Computed properties of TaMo2ReS8 (P3m1)

This crystal was built from WMo2ReS8 (P3m1; itself made from MoS2 by substitution) by replacing W by Ta.

Method
PBE+D3(BJ): plane-wave DFT (GPAW), gave the structure
r2SCAN: meta-GGA DFT (Quantum ESPRESSO), at the PBE+D3(BJ) geometry

Computing times, on virtual CPUs of a shared server
Method | k-points | One run
PBE+D3(BJ) (GPAW) | 13×13×2 | 7.4 min on 8 CPUs
r2SCAN (Quantum ESPRESSO) | 13×13×2 | not given
One run is the wall time to compute the 12-atom cell from scratch, at fixed geometry with those k-points, plus any analysis of its bands, orbitals and charges, which differs between methods.

A machine-learned potential finds that this structure, once disturbed, distorts and gains at least 13 meV per atom. The density of states is a broadened average over interpolated bands, and can be 20% or more from the value at the Fermi level itself. The formation energy's elemental references include the S8 molecule. The spins were started parallel, and another order may lie lower.

Structure
The crystal is trigonal (P3m1). Its primitive cell in extended XYZ format, in Å:
12
Lattice="-1.6007 2.7725 0 -1.6007 -2.7725 0 0 0 23.7229" pbc="T T T"
S 0 0 7.355
S -1.601 0.924 4.468
S 0 0 10.451
S -1.601 0.924 1.37
S 0 0 19.211
S -1.601 0.924 16.504
S 0 0 22.233
S -1.601 0.924 13.301
Mo 0 0 2.917
Mo -1.601 0.924 8.901
Ta 0 0 14.897
Re -1.601 0.924 20.73

Properties
Property | Method and value
Formation energy (eV/atom) | PBE+D3(BJ) gives −0.902
Spin moment per atom (μB) | PBE+D3(BJ) gives 0.04, r2SCAN gives 0.06
Volume per atom (Å³) | PBE+D3(BJ) gives 17.55
Density of states within 0.4 eV of E_F (states/eV per atom) | PBE+D3(BJ) gives 0.37, r2SCAN gives 0.30

It has no band gap in PBE+D3(BJ), and the states at the Fermi level are mainly Re d and Ta d.